GeSn2C3 (P3m1)

This crystal was modelled from GeSi2C3 (P3m1; itself made from C by substitution) by replacing Si by Sn.

How was it computed?
VASP relaxed the cell in rev-vdW-DF2, with PBE PAW potentials (C, Ge_d, Sn_d), a 520 eV cutoff, Gaussian smearing of 0.1 eV.

Computing times, on virtual CPUs of a shared server
Method | k-points | One run
rev-vdW-DF2 (VASP) | 16×16×4 | 3.3 min on 1 CPU
r2SCAN+rVV10 (VASP) | 16×16×4 | 6.7 min on 2 CPUs
One run is the wall time to compute the 6-atom cell from scratch, at fixed geometry with those k-points, plus any analysis of its bands, orbitals and charges, which differs between methods.

A machine-learned potential finds that this structure, once disturbed, distorts and gains at least 172 meV per atom. The density of states is a broadened average over interpolated bands, and can be 20% or more from the value at the Fermi level itself. The formation energy's elemental references include diamond-cubic C.

What does the calculation predict?
Property | rev-vdW-DF2
Formation energy (eV/atom) | 1.062
Volume per atom (Å³) | 15.27
Density of states at E_F (states/eV per atom) | 0.25

It has no band gap in rev-vdW-DF2, and the states at the Fermi level are mainly C p and Sn p.

What is known of its stability?
In rev-vdW-DF2 it is unstable against its elements.

Where are the atoms?
The crystal is trigonal (P3m1). Its primitive cell in extended XYZ format, in Å:
6
Lattice="3.0517 0 0 -1.5259 2.6429 0 0 0 11.3608" pbc="T T T"
C 1.526 0.881 1.945
C 1.526 0.881 3.394
C 0 1.762 3.942
Sn 0 0 0.728
Sn 0 1.762 6.215
Ge 0 0 9.337